Relaxed structures: TiWO5

The amount of Ga in TiWO5 was varied, by putting it in place of one Ti atom in cells of 56 and 28 atoms. In each cell the atoms and the lattice relaxed.

TiWO5 (Pmm2), relaxed in r2SCAN+D3(BJ)-ATM:
{"group": "Pmm2", "cell": {"a": 3.796, "b": 12.596, "c": 3.818}, "sites": [["O", "1a", 0, 0, 0.0243], ["O", "1d", 0.5, 0.5, 0.995], ["O", "2g", 0, 0.1625, 0.5081], ["O", "2g", 0, 0.3422, 0.992], ["O", "2h", 0.5, 0.2007, 0.0031], ["O", "2h", 0.5, 0.3557, 0.4829], ["Ti", "2g", 0, 0.1421, 0.0622], ["W", "2h", 0.5, 0.3498, 0.942]]}

TiWO5 (Pmm2), relaxed in HSE06:
{"group": "Pmm2", "cell": {"a": 3.788, "b": 12.596, "c": 3.832}, "sites": [["O", "1a", 0, 0, 0.0255], ["O", "1d", 0.5, 0.5, 0.9966], ["O", "2g", 0, 0.1607, 0.5051], ["O", "2g", 0, 0.343, 0.9903], ["O", "2h", 0.5, 0.2021, 0.0042], ["O", "2h", 0.5, 0.3563, 0.4845], ["Ti", "2g", 0, 0.1417, 0.067], ["W", "2h", 0.5, 0.3503, 0.9379]]}

Ga substituting for Ti in TiWO5 (Pmm2), 12.5% Ga, relaxed in r2SCAN:
56
Lattice="-7.5963 0 0 3.7981 0.0079 7.6137 0 12.6614 0.0134" pbc="T T T"
O -5.713 2.568 0.014
O -1.883 2.568 0.014
O -5.637 6.353 0.01
O -1.96 6.353 0.01
O -5.691 10.116 0.022
O -1.905 10.116 0.022
O -3.798 0.004 0.071
Ga 0 1.729 0.124
O 0 12.568 0.084
Ti -3.798 1.801 0.201
Ti 0 10.842 0.211
Ti -3.798 10.861 0.226
O -3.798 2.019 1.928
O -5.694 4.509 1.863
O -1.903 4.509 1.863
O -5.705 8.173 1.86
O -1.892 8.173 1.86
O -3.798 10.64 1.947
O 0 1.982 1.967
O 0 10.615 1.972
W -5.697 4.443 3.619
W -1.899 4.443 3.619
W -5.696 8.237 3.614
W -1.9 8.237 3.614
O -5.671 2.557 3.84
O -1.925 2.557 3.84
O 0 4.309 3.786
O -3.798 4.354 3.807
O -1.877 6.34 3.793
O 1.877 6.34 3.793
O -3.798 8.324 3.785
O 0 8.366 3.805
O -5.688 10.124 3.829
O -1.909 10.124 3.829
O -3.798 0.024 3.906
Ti 0 1.795 3.927
O 0 12.651 3.877
Ti 0 10.846 4.003
Ti -3.798 10.879 4.024
Ti -3.798 1.805 4.059
O 0 2.011 5.698
O -1.896 4.532 5.665
O 1.896 4.532 5.665
O -1.908 8.16 5.658
O 1.908 8.16 5.658
O -3.798 10.614 5.732
O 0 10.655 5.735
O -3.798 1.985 5.809
W -1.904 4.432 7.424
W 1.904 4.432 7.424
W -1.896 8.225 7.417
W 1.896 8.225 7.417
O 0 4.331 7.602
O -3.798 4.459 7.598
O -3.798 8.337 7.6
O 0 8.387 7.595

Ga substituting for Ti in TiWO5 (Pmm2), 12.5% Ga, relaxed in PBEsol:
56
Lattice="-7.6053 0 0 3.8026 0.009 7.5681 0 12.664 0.015" pbc="T T T"
O -5.711 2.556 0.013
O -1.894 2.556 0.013
O -5.695 10.131 0.019
O -1.91 10.131 0.019
O -3.803 0.003 0.057
Ga 0 1.724 0.11
O 0 12.56 0.072
Ti -3.803 1.8 0.157
Ti 0 10.838 0.187
Ti -3.803 10.864 0.191
O -3.803 2.011 1.911
O -5.703 4.508 1.857
O -1.902 4.508 1.857
O -5.712 8.181 1.852
O -1.893 8.181 1.852
O -3.803 10.644 1.926
O 0 1.972 1.961
O 0 10.615 1.961
W -5.704 4.442 3.635
W -1.901 4.442 3.635
W -5.703 8.246 3.628
W -1.902 8.246 3.628
O -5.684 2.547 3.813
O -1.922 2.547 3.813
O -3.803 4.344 3.788
O 0 4.32 3.773
O -5.712 6.345 3.769
O -1.894 6.345 3.769
O -3.803 8.343 3.765
O 0 8.364 3.786
O -5.697 10.142 3.804
O -1.908 10.142 3.804
O -3.803 0.02 3.865
Ti 0 1.794 3.866
O 0 12.654 3.861
Ti -3.803 1.806 3.992
Ti -3.803 10.88 3.972
Ti 0 10.854 3.955
O -1.898 4.531 5.637
O 1.898 4.531 5.637
O -1.91 8.171 5.628
O 1.91 8.171 5.628
O 0 2.01 5.673
O -3.803 10.619 5.692
O 0 10.649 5.703
O -3.803 1.977 5.753
W -1.906 4.431 7.417
W 1.906 4.431 7.417
W -1.899 8.234 7.408
W 1.899 8.234 7.408
O 0 4.342 7.563
O -3.803 4.442 7.558
O -1.858 6.363 7.575
O 1.858 6.363 7.575
O -3.803 8.355 7.559
O 0 8.383 7.555

Ga substituting for Ti in TiWO5 (Pmm2), 12.5% Ga, relaxed in r2SCAN+D3(BJ)-ATM:
56
Lattice="-7.5875 0 0 3.7938 0.0082 7.5978 0 12.6406 0.0138" pbc="T T T"
O -5.708 2.559 0.013
O -1.88 2.559 0.013
O -5.627 6.343 0.011
O -1.96 6.343 0.011
O -5.685 10.103 0.022
O -1.902 10.103 0.022
O -3.794 0.002 0.069
Ga 0 1.727 0.125
O 0 12.548 0.082
Ti -3.794 1.797 0.194
Ti -3.794 10.84 0.223
Ti 0 10.824 0.207
O -3.794 2.015 1.924
O -5.687 4.501 1.858
O -1.901 4.501 1.858
O -5.699 8.161 1.854
O -1.889 8.161 1.854
O -3.794 10.62 1.946
O 0 1.976 1.966
O 0 10.598 1.97
W -5.69 4.435 3.615
W -1.897 4.435 3.615
W -5.69 8.225 3.608
W -1.898 8.225 3.608
O -5.665 2.55 3.833
O -1.923 2.55 3.833
O -3.794 4.345 3.801
O 0 4.301 3.78
O -1.875 6.331 3.784
O 1.875 6.331 3.784
O -3.794 8.314 3.778
O 0 8.356 3.799
O -5.681 10.112 3.822
O -1.906 10.112 3.822
O -3.794 0.023 3.897
Ti 0 1.792 3.913
O 0 12.63 3.871
Ti -3.794 1.804 4.046
Ti 0 10.828 3.993
Ti -3.794 10.861 4.012
O -1.906 8.146 5.644
O 1.906 8.146 5.644
O 0 2.008 5.69
O -1.893 4.528 5.652
O 1.893 4.528 5.652
O -3.794 10.594 5.723
O 0 10.636 5.727
O -3.794 1.981 5.796
W -1.901 4.422 7.412
W 1.901 4.422 7.412
W -1.894 8.212 7.403
W 1.894 8.212 7.403
O 0 4.32 7.588
O -3.794 4.452 7.583
O -3.794 8.324 7.586
O 0 8.378 7.581

Ga substituting for Ti in TiWO5 (Pmm2), 25% Ga, relaxed in r2SCAN:
28
Lattice="-3.7551 -0.0028 -3.7569 3.7551 -0.0028 -3.7569 0 -12.8032 -0.0089" pbc="T T T"
Ga 0 -11.049 -7.455
O 0 -0.084 -7.462
Ti 0 -1.814 -7.381
O 0 -4.394 -7.252
O -1.565 -8.217 -5.679
O 1.565 -8.217 -5.679
O 0 -10.861 -5.572
O 0 -1.985 -5.575
O 0 -4.357 -4.026
W -1.861 -8.309 -3.938
W 1.861 -8.309 -3.938
W -1.897 -4.513 -3.923
W 1.897 -4.513 -3.923
Ti 0 -11.008 -3.687
O -1.904 -10.175 -3.746
O 1.904 -10.175 -3.746
O -1.832 -6.38 -3.748
O 1.832 -6.38 -3.748
O -1.874 -2.598 -3.731
O 1.874 -2.598 -3.731
O 0 -0.014 -3.683
Ti 0 -1.826 -3.624
O 0 -8.415 -3.501
O -1.585 -4.557 -1.908
O 1.585 -4.557 -1.908
O 0 -10.882 -1.844
O 0 -2.051 -1.849
O 0 -8.29 -0.32

Ga substituting for Ti in TiWO5 (Pmm2), 25% Ga, relaxed in PBEsol:
28
Lattice="-3.7604 -0.0014 -3.7405 3.7604 -0.0014 -3.7405 0 -12.8074 -0.0042" pbc="T T T"
Ga 0 -11.061 -7.426
Ti 0 -1.825 -7.385
O 0 -0.099 -7.443
O 0 -4.371 -7.22
O -1.571 -8.218 -5.645
O 1.571 -8.218 -5.645
O 0 -1.996 -5.555
O 0 -10.868 -5.549
O 0 -4.37 -4.009
W -1.867 -8.312 -3.881
W 1.867 -8.312 -3.881
W -1.896 -4.506 -3.876
W 1.896 -4.506 -3.876
Ti 0 -11.007 -3.683
O -1.889 -10.185 -3.726
O 1.889 -10.185 -3.726
O -1.86 -6.377 -3.734
O 1.86 -6.377 -3.734
O -1.871 -2.583 -3.719
O 1.871 -2.583 -3.719
O 0 -0.011 -3.673
Ti 0 -1.816 -3.643
O 0 -8.393 -3.472
O -1.592 -4.545 -1.9
O 1.592 -4.545 -1.9
O 0 -10.886 -1.837
O 0 -2.066 -1.847
O 0 -8.315 -0.306

Ga substituting for Ti in TiWO5 (Pmm2), 25% Ga, relaxed in r2SCAN+D3(BJ)-ATM:
28
Lattice="-3.7426 -0.002 -3.7448 3.7426 -0.002 -3.7448 0 -12.8008 -0.0062" pbc="T T T"
Ga 0 -11.046 -7.428
Ti 0 -1.809 -7.367
O 0 -0.082 -7.443
O 0 -4.394 -7.196
O -1.529 -8.212 -5.66
O 1.529 -8.212 -5.66
O 0 -10.863 -5.552
O 0 -1.973 -5.553
O 0 -4.361 -4.043
W -1.852 -8.305 -3.923
W 1.852 -8.305 -3.923
W -1.893 -4.513 -3.907
W 1.893 -4.513 -3.907
Ti 0 -11.004 -3.681
O -1.897 -10.17 -3.732
O 1.897 -10.17 -3.732
O -1.827 -6.379 -3.732
O 1.827 -6.379 -3.732
O -1.867 -2.599 -3.715
O 1.867 -2.599 -3.715
O 0 -0.012 -3.667
Ti 0 -1.821 -3.62
O 0 -8.41 -3.461
O -1.547 -4.558 -1.9
O 1.547 -4.558 -1.9
O 0 -10.885 -1.834
O 0 -2.051 -1.838
O 0 -8.287 -0.348

Ga substituting for Ti in TiWO5 (Pmm2), 25% Ga, relaxed in HSE06:
28
Lattice="-3.7796 -0.0025 -3.7963 3.7796 -0.0025 -3.7963 0 -12.6879 -0.008" pbc="T T T"
Ga 0 -10.961 -7.545
O 0 -0.095 -7.488
Ti 0 -1.821 -7.374
O -1.808 -8.144 -5.74
O 1.808 -8.144 -5.74
O 0 -10.792 -5.646
O 0 -2.029 -5.638
W -1.889 -8.239 -3.996
W 1.889 -8.239 -3.996
W -1.886 -4.458 -4.001
W 1.886 -4.458 -4.001
O 0 -12.688 -3.768
O -1.912 -10.09 -3.784
O 1.912 -10.09 -3.784
O -1.831 -6.318 -3.796
O 1.831 -6.318 -3.796
O 0 -4.283 -3.804
O -1.892 -2.567 -3.772
O 1.892 -2.567 -3.772
O 0 -8.351 -3.742
Ti 0 -10.905 -3.644
Ti 0 -1.823 -3.6
O 0 -10.762 -1.877
O -1.892 -4.514 -1.947
O 1.892 -4.514 -1.947
O 0 -1.981 -1.887
O 0 -8.213 -0.1
O 0 -4.34 -0.019
